Relaxed structures: Nb6As5P

Biaxial strain was applied to Nb6As5P in the (001) plane. Positive strain is tensile. Indices refer to the conventional cell of the ordered crystal (C2). On the tetragonal axes of the simpler crystal in which As and P aren't told apart, (001) is of the type {110}. The atoms and the rest of the lattice relaxed, so that the only stress is the imposed one.

Nb6As5P (C2), relaxed in PBE (GPAW):
{"group": "C2", "cell": {"a": 4.882, "b": 11.682, "c": 7.71, "beta": 108.33}, "sites": [["As", "2a", 0, 0.0832, 0], ["As", "4c", 0.1639, 0.5819, 0.3344], ["As", "4c", 0.1696, 0.3323, 0.8355], ["Nb", "2a", 0, 0.501, 0], ["Nb", "2b", 0, 0.2527, 0.5], ["Nb", "4c", 0.1615, 0.9976, 0.3355], ["Nb", "4c", 0.1652, 0.7516, 0.8267], ["P", "2b", 0, 0.8322, 0.5]]}

Nb6As5P (C2), relaxed in r2SCAN (VASP):
{"group": "C2", "cell": {"a": 4.878, "b": 11.749, "c": 7.709, "beta": 108.43}, "sites": [["As", "2a", 0, 0.0833, 0], ["As", "4c", 0.1642, 0.582, 0.3343], ["As", "4c", 0.169, 0.3326, 0.8353], ["Nb", "2a", 0, 0.5007, 0], ["Nb", "2b", 0, 0.2524, 0.5], ["Nb", "4c", 0.1621, 0.9976, 0.3354], ["Nb", "4c", 0.1649, 0.7514, 0.8271], ["P", "2b", 0, 0.8324, 0.5]]}

Nb6As5P (C2), +1% biaxial strain in the (001) plane, relaxed in PBEsol (VASP):
{"group": "C2", "cell": {"a": 4.889, "b": 11.642, "c": 7.625, "beta": 108.57}, "sites": [["As", "2a", 0, 0.0831, 0], ["As", "4c", 0.1639, 0.5819, 0.3344], ["As", "4c", 0.1696, 0.3323, 0.8356], ["Nb", "2a", 0, 0.501, 0], ["Nb", "2b", 0, 0.2525, 0.5], ["Nb", "4c", 0.1614, 0.9977, 0.3352], ["Nb", "4c", 0.1653, 0.7515, 0.8269], ["P", "2b", 0, 0.8323, 0.5]]}

Nb6As5P (C2), +1% biaxial strain in the (001) plane, relaxed in PBE (GPAW):
{"group": "C2", "cell": {"a": 4.93, "b": 11.798, "c": 7.692, "beta": 108.61}, "sites": [["As", "2a", 0, 0.0833, 0], ["As", "4c", 0.1639, 0.582, 0.3344], ["As", "4c", 0.1694, 0.3325, 0.8356], ["Nb", "2a", 0, 0.5007, 0], ["Nb", "2b", 0, 0.2524, 0.5], ["Nb", "4c", 0.1614, 0.9974, 0.3353], ["Nb", "4c", 0.165, 0.7515, 0.8266], ["P", "2b", 0, 0.8324, 0.5]]}

Nb6As5P (C2), +2% biaxial strain in the (001) plane, relaxed in PBEsol (VASP):
{"group": "C2", "cell": {"a": 4.937, "b": 11.757, "c": 7.609, "beta": 108.88}, "sites": [["As", "2a", 0, 0.0833, 0], ["As", "4c", 0.164, 0.5821, 0.3344], ["As", "4c", 0.1694, 0.3326, 0.8355], ["Nb", "2a", 0, 0.5006, 0], ["Nb", "2b", 0, 0.2522, 0.5], ["Nb", "4c", 0.1613, 0.9974, 0.3351], ["Nb", "4c", 0.165, 0.7515, 0.8267], ["P", "2b", 0, 0.8326, 0.5]]}

Nb6As5P (C2), +2% biaxial strain in the (001) plane, relaxed in PBE (GPAW):
{"group": "C2", "cell": {"a": 4.979, "b": 11.915, "c": 7.673, "beta": 108.85}, "sites": [["As", "2a", 0, 0.0835, 0], ["As", "4c", 0.164, 0.5823, 0.3344], ["As", "4c", 0.1694, 0.3328, 0.8356], ["Nb", "2a", 0, 0.5004, 0], ["Nb", "2b", 0, 0.2521, 0.5], ["Nb", "4c", 0.1612, 0.9971, 0.3353], ["Nb", "4c", 0.1648, 0.7514, 0.8264], ["P", "2b", 0, 0.8327, 0.5]]}

Nb6As5P (C2), +3% biaxial strain in the (001) plane, relaxed in PBEsol (VASP):
{"group": "C2", "cell": {"a": 4.986, "b": 11.872, "c": 7.591, "beta": 109.13}, "sites": [["As", "2a", 0, 0.0836, 0], ["As", "4c", 0.1641, 0.5824, 0.3344], ["As", "4c", 0.1693, 0.3328, 0.8356], ["Nb", "2a", 0, 0.5003, 0], ["Nb", "2b", 0, 0.2519, 0.5], ["Nb", "4c", 0.1611, 0.997, 0.3351], ["Nb", "4c", 0.1648, 0.7513, 0.8266], ["P", "2b", 0, 0.8329, 0.5]]}

Nb6As5P (C2), +3% biaxial strain in the (001) plane, relaxed in PBE (GPAW):
{"group": "C2", "cell": {"a": 5.028, "b": 12.032, "c": 7.655, "beta": 109.09}, "sites": [["As", "2a", 0, 0.0837, 0], ["As", "4c", 0.1641, 0.5825, 0.3344], ["As", "4c", 0.1693, 0.333, 0.8356], ["Nb", "2a", 0, 0.5002, 0], ["Nb", "2b", 0, 0.2518, 0.5], ["Nb", "4c", 0.161, 0.9968, 0.3352], ["Nb", "4c", 0.1646, 0.7512, 0.8263], ["P", "2b", 0, 0.833, 0.5]]}

Nb6As5P (C2), +3% biaxial strain in the (001) plane, relaxed in r2SCAN (VASP):
{"group": "C2", "cell": {"a": 5.024, "b": 12.103, "c": 7.647, "beta": 109.14}, "sites": [["As", "2a", 0, 0.0838, 0], ["As", "4c", 0.1645, 0.5827, 0.3343], ["As", "4c", 0.1689, 0.3332, 0.8354], ["Nb", "2a", 0, 0.4999, 0], ["Nb", "2b", 0, 0.2515, 0.5], ["Nb", "4c", 0.1616, 0.9968, 0.3351], ["Nb", "4c", 0.1644, 0.751, 0.8266], ["P", "2b", 0, 0.8332, 0.5]]}

Nb6As5P (C2), +3% biaxial strain in the (001) plane, other dimensions held, relaxed in PBEsol (VASP):
{"group": "C2", "cell": {"a": 4.986, "b": 11.872, "c": 7.666, "beta": 108.79}, "sites": [["As", "2a", 0, 0.0834, 0], ["As", "4c", 0.164, 0.5822, 0.3343], ["As", "4c", 0.1693, 0.3326, 0.8355], ["Nb", "2a", 0, 0.5006, 0], ["Nb", "2b", 0, 0.2521, 0.5], ["Nb", "4c", 0.1613, 0.9973, 0.3353], ["Nb", "4c", 0.1648, 0.7514, 0.8266], ["P", "2b", 0, 0.8327, 0.5]]}

Nb6As5P (C2), +3% biaxial strain in the (001) plane, other dimensions held, relaxed in PBE (GPAW):
{"group": "C2", "cell": {"a": 5.028, "b": 12.032, "c": 7.733, "beta": 108.84}, "sites": [["As", "2a", 0, 0.0836, 0], ["As", "4c", 0.164, 0.5823, 0.3343], ["As", "4c", 0.1692, 0.3329, 0.8355], ["Nb", "2a", 0, 0.5004, 0], ["Nb", "2b", 0, 0.2521, 0.5], ["Nb", "4c", 0.1612, 0.997, 0.3354], ["Nb", "4c", 0.1645, 0.7514, 0.8263], ["P", "2b", 0, 0.8328, 0.5]]}
